CrV2WN4 (P3m1)

CrV2WN4 was derived from CrV2WN4 (P-6m2; itself made from WN by substitution) by rearranging the V and W atoms into a pattern of space group P3m1.

r2SCAN: meta-GGA DFT (VASP), gave the structure
PBEsol: plane-wave DFT (VASP), relaxed for itself
SevenNet-0: machine-learned potential, relaxed for itself

Computing times, on virtual CPUs of a shared Intel Xeon server
Method | k-points | One run
r2SCAN (VASP) | 14×14×2 | not given
r2SCAN (GPAW) | 14×14×2 | 10 min on 8 CPUs
PBEsol (VASP) | 14×14×2 | not given
MS0 (VASP) | 14×14×2 | not given
SCAN (VASP) | 14×14×2 | not given
SevenNet-0 | n/a | under 1 s on 1 CPU
One run is the wall time to compute the 16-atom cell from scratch, at fixed geometry with those k-points, plus any analysis of its bands, orbitals and charges, which differs between methods.

The properties listed below are for a state with no moment on Cr. The density of states is a broadened average over interpolated bands, and can be 20% or more from the value at the Fermi level itself.

Trigonal, P3m1 (No. 156), with a = 2.775 Å, c = 21.362 Å
N 1a (0, 0, 0.3138), 1a (0, 0, 0.8159), 1a (0, 0, 0.4378), 1a (0, 0, 0.9388), 1a (0, 0, 0.0589), 1a (0, 0, 0.5607), 1a (0, 0, 0.1822), 1a (0, 0, 0.6919)
V 1b (1/3, 2/3, 0.3781), 1b (1/3, 2/3, 0.8780), 1b (1/3, 2/3, 0.1185), 1b (1/3, 2/3, 0.7553)
W 1b (1/3, 2/3, 0.6257), 1b (1/3, 2/3, 0.2482)
Cr 1b (1/3, 2/3, 0.9983), 1b (1/3, 2/3, 0.4979)

Property | r2SCAN | PBEsol | SevenNet-0
Formation energy (eV/atom) | −0.867 | −0.974 | −0.707
Volume per atom (Å³) | 8.90 | 8.73 | 9.21
Density of states within 0.4 eV of E_F (states/eV per atom) | 0.52 | 0.50 | n/a

It has no band gap in r2SCAN, and the states at the Fermi level are mainly Cr d and V d.

At 0 K, SevenNet-0 finds it unstable, with imaginary vibration at the zone centre (down to 43i cm⁻¹). In r2SCAN another ordering, of space group P-6m2, lies 5 meV/atom lower.